Relaxed structures: Ca3IrAl3Si2

Films of Ca3IrAl3Si2 with (10-10) faces were cut to different thicknesses. Each has the bulk's composition, and bare surfaces. Indices refer to the conventional cell of the ordered crystal (P-62m). The in-plane lattice was held at the bulk's, and all atoms relaxed.

Ca3IrAl3Si2 (P-62m), relaxed in PBEsol (VASP):
{"group": "P-62m", "cell": {"a": 6.843, "c": 4.303}, "sites": [["Al", "3g", 0, 0.2325, 0.5], ["Ca", "3f", 0, 0.5767, 0], ["Ir", "1a", 0, 0, 0], ["Si", "2d", "1/3", "2/3", 0.5]]}

Ca3IrAl3Si2 (P-62m), relaxed in rVV10 (our DFT code):
{"group": "P-62m", "cell": {"a": 6.912, "c": 4.364}, "sites": [["Al", "3g", 0, 0.2327, 0.5], ["Ca", "3f", 0, 0.5752, 0], ["Ir", "1a", 0, 0, 0], ["Si", "2d", "1/3", "2/3", 0.5]]}

Ca3IrAl3Si2 (P-62m), relaxed in r2SCAN+rVV10 (our DFT code):
{"group": "P-62m", "cell": {"a": 6.865, "c": 4.33}, "sites": [["Al", "3g", 0, 0.2313, 0.5], ["Ca", "3f", 0, 0.5766, 0], ["Ir", "1a", 0, 0, 0], ["Si", "2d", "1/3", "2/3", 0.5]]}

The (10-10) surface of Ca3IrAl3Si2 (P-62m), 5.9 Å film, relaxed in r2SCAN (our DFT code):
9
Lattice="6.8851 0 0 0 4.3386 0 0 0 18.0162" pbc="T T F"
Ca 4.923 0 6.438
Si 0.006 2.169 6.97
Al 2.549 2.169 7.698
Ca 0.555 0 9.008
Ir 3.482 0 9.008
Al 5.102 2.169 9.008
Al 2.549 2.169 10.318
Si 0.006 2.169 11.046
Ca 4.923 0 11.578

The (10-10) surface of Ca3IrAl3Si2 (P-62m), 5.9 Å film, relaxed in PBEsol (VASP):
9
Lattice="6.8434 0 0 0 4.3027 0 0 0 18.0162" pbc="T T F"
Ca 4.873 0 6.457
Si 0.007 2.151 6.984
Al 2.542 2.151 7.689
Ca 0.554 0 9.008
Ir 3.473 0 9.008
Al 5.079 2.151 9.008
Al 2.542 2.151 10.327
Si 0.007 2.151 11.032
Ca 4.873 0 11.559

The (10-10) surface of Ca3IrAl3Si2 (P-62m), 5.9 Å film, relaxed in rVV10 (our DFT code):
9
Lattice="6.9118 0 0 0 4.3636 0 0 0 18.0162" pbc="T T F"
Ca 4.944 0 6.427
Si 6.909 2.182 6.963
Al 2.558 2.182 7.666
Ca 0.55 0 9.008
Ir 3.502 0 9.008
Al 5.142 2.182 9.008
Al 2.558 2.182 10.35
Si 6.909 2.182 11.053
Ca 4.944 0 11.589

The (10-10) surface of Ca3IrAl3Si2 (P-62m), 5.9 Å film, relaxed in r2SCAN+rVV10 (our DFT code):
9
Lattice="6.8649 0 0 0 4.3301 0 0 0 18.0162" pbc="T T F"
Ca 4.901 0 6.434
Si 0.01 2.165 6.971
Al 2.544 2.165 7.697
Ca 0.552 0 9.008
Ir 3.479 0 9.008
Al 5.086 2.165 9.008
Al 2.544 2.165 10.319
Si 0.01 2.165 11.045
Ca 4.901 0 11.582

The (10-10) surface of Ca3IrAl3Si2 (P-62m), 11.8 Å film, relaxed in r2SCAN (our DFT code):
18
Lattice="6.8851 0 0 0 4.3386 0 0 0 23.9396" pbc="T T F"
Ca 4.963 0 6.401
Si 0.015 2.169 6.992
Al 2.523 2.169 7.776
Ir 3.46 0 8.909
Al 5.064 2.169 8.879
Ca 0.54 0 8.961
Al 2.665 2.169 10.432
Si 6.875 2.169 10.991
Ca 4.876 0 11.464
Ca 1.433 0 12.476
Si 3.433 2.169 12.948
Al 6.108 2.169 13.507
Ir 0.018 0 15.03
Ca 3.983 0 14.979
Al 1.621 2.169 15.06
Al 5.966 2.169 16.164
Si 3.458 2.169 16.948
Ca 1.521 0 17.539

The (10-10) surface of Ca3IrAl3Si2 (P-62m), 11.8 Å film, relaxed in PBEsol (VASP):
18
Lattice="6.8434 0 0 0 4.3027 0 0 0 23.9396" pbc="T T F"
Ca 4.901 0 6.437
Si 0.003 2.151 7.006
Al 2.5 2.151 7.779
Ir 3.447 0 8.935
Al 5.045 2.151 8.916
Ca 0.535 0 8.97
Al 2.656 2.151 10.439
Si 0.003 2.151 10.989
Ca 4.861 0 11.478
Ca 1.439 0 12.462
Si 3.424 2.151 12.951
Al 6.078 2.151 13.5
Ir 0.025 0 15.005
Ca 3.957 0 14.97
Al 1.624 2.151 15.023
Al 5.922 2.151 16.161
Si 3.425 2.151 16.933
Ca 1.479 0 17.502

The (10-10) surface of Ca3IrAl3Si2 (P-62m), 11.8 Å film, relaxed in rVV10 (our DFT code):
18
Lattice="6.9118 0 0 0 4.3636 0 0 0 23.9396" pbc="T T F"
Ca 4.976 0 6.375
Si 6.909 2.182 6.96
Al 2.519 2.182 7.731
Ca 0.532 0 8.943
Ir 3.478 0 8.901
Al 5.098 2.182 8.881
Al 2.681 2.182 10.427
Si 0.001 2.182 10.986
Ca 4.91 0 11.477
Ca 1.454 0 12.463
Si 3.457 2.182 12.954
Al 6.137 2.182 13.513
Ir 0.022 0 15.039
Ca 3.988 0 14.996
Al 1.642 2.182 15.059
Al 5.975 2.182 16.209
Si 3.453 2.182 16.98
Ca 1.52 0 17.564

The (10-10) surface of Ca3IrAl3Si2 (P-62m), 11.8 Å film, relaxed in r2SCAN+rVV10 (our DFT code):
18
Lattice="6.8649 0 0 0 4.3301 0 0 0 23.9396" pbc="T T F"
Ca 4.936 0 6.407
Si 0.015 2.165 6.997
Al 2.516 2.165 7.78
Ir 3.453 0 8.922
Al 5.05 2.165 8.891
Ca 0.536 0 8.966
Al 2.66 2.165 10.435
Si 6.859 2.165 10.992
Ca 4.867 0 11.469
Ca 1.435 0 12.47
Si 3.427 2.165 12.948
Al 6.092 2.165 13.504
Ir 0.02 0 15.018
Ca 3.969 0 14.973
Al 1.618 2.165 15.049
Al 5.948 2.165 16.16
Si 3.448 2.165 16.942
Ca 1.504 0 17.533

The (10-10) surface of Ca3IrAl3Si2 (P-62m), 17.8 Å film, relaxed in r2SCAN (our DFT code):
27
Lattice="6.8851 0 0 0 4.3386 0 0 0 29.863" pbc="T T F"
Ca 4.951 0 6.415
Si 0 2.169 7.005
Al 2.513 2.169 7.777
Ir 3.45 0 8.929
Al 5.05 2.169 8.882
Ca 0.534 0 8.955
Al 2.677 2.169 10.427
Si -0.001 2.169 11.004
Ca 4.9 0 11.473
Ca 1.451 0 12.434
Si 3.457 2.169 12.954
Al 6.087 2.169 13.571
Ir 0.019 0 14.931
Ca 3.968 0 14.931
Al 1.61 2.169 14.931
Al 6.087 2.169 16.292
Si 3.457 2.169 16.909
Ca 1.451 0 17.429
Ca 4.9 0 18.39
Si -0.001 2.169 18.859
Al 2.677 2.169 19.436
Ca 0.534 0 20.908
Ir 3.45 0 20.934
Al 5.05 2.169 20.981
Al 2.513 2.169 22.086
Si 0 2.169 22.858
Ca 4.951 0 23.448

The (10-10) surface of Ca3IrAl3Si2 (P-62m), 17.8 Å film, relaxed in PBEsol (VASP):
27
Lattice="6.8434 0 0 0 4.3027 0 0 0 29.863" pbc="T T F"
Ca 4.891 0 6.46
Si 6.833 2.151 7.029
Al 2.494 2.151 7.789
Al 5.035 2.151 8.932
Ca 0.528 0 8.975
Ir 3.436 0 8.963
Al 2.66 2.151 10.445
Si 0.004 2.151 11.006
Ca 4.878 0 11.496
Ca 1.447 0 12.438
Si 3.438 2.151 12.965
Al 6.054 2.151 13.561
Ir 0.014 0 14.931
Ca 3.949 0 14.931
Al 1.604 2.151 14.931
Al 6.054 2.151 16.302
Si 3.438 2.151 16.898
Ca 1.447 0 17.425
Ca 4.878 0 18.367
Si 0.004 2.151 18.857
Al 2.66 2.151 19.418
Ca 0.528 0 20.888
Ir 3.436 0 20.9
Al 5.035 2.151 20.931
Al 2.494 2.151 22.074
Si 6.833 2.151 22.834
Ca 4.891 0 23.403

The (10-10) surface of Ca3IrAl3Si2 (P-62m), 17.8 Å film, relaxed in rVV10 (our DFT code):
27
Lattice="6.9118 0 0 0 4.3636 0 0 0 29.863" pbc="T T F"
Ca 4.965 0 6.369
Si 6.898 2.182 6.952
Al 2.514 2.182 7.713
Ca 0.525 0 8.92
Ir 3.468 0 8.903
Al 5.087 2.182 8.868
Al 2.684 2.182 10.404
Si 0.002 2.182 10.976
Ca 4.929 0 11.47
Ca 1.465 0 12.407
Si 3.471 2.182 12.943
Al 6.111 2.182 13.548
Ir 0.018 0 14.931
Ca 3.978 0 14.931
Al 1.623 2.182 14.931
Al 6.111 2.182 16.315
Si 3.471 2.182 16.92
Ca 1.465 0 17.456
Ca 4.929 0 18.393
Si 0.002 2.182 18.887
Al 2.684 2.182 19.459
Ca 0.525 0 20.943
Ir 3.468 0 20.959
Al 5.087 2.182 20.995
Al 2.514 2.182 22.15
Si 6.898 2.182 22.911
Ca 4.965 0 23.494

The (10-10) surface of Ca3IrAl3Si2 (P-62m), 17.8 Å film, relaxed in r2SCAN+rVV10 (our DFT code):
27
Lattice="6.8649 0 0 0 4.3301 0 0 0 29.863" pbc="T T F"
Ca 4.926 0 6.425
Si 0.002 2.165 7.015
Al 2.506 2.165 7.787
Ir 3.443 0 8.947
Al 5.038 2.165 8.899
Ca 0.53 0 8.967
Al 2.668 2.165 10.435
Si 0 2.165 11.009
Ca 4.888 0 11.484
Ca 1.449 0 12.437
Si 3.446 2.165 12.958
Al 6.07 2.165 13.57
Ir 0.02 0 14.931
Ca 3.956 0 14.931
Al 1.606 2.165 14.931
Al 6.07 2.165 16.293
Si 3.446 2.165 16.905
Ca 1.449 0 17.426
Ca 4.888 0 18.379
Si 0 2.165 18.854
Al 2.668 2.165 19.427
Ca 0.53 0 20.896
Ir 3.443 0 20.916
Al 5.038 2.165 20.964
Al 2.506 2.165 22.076
Si 0.002 2.165 22.848
Ca 4.926 0 23.438
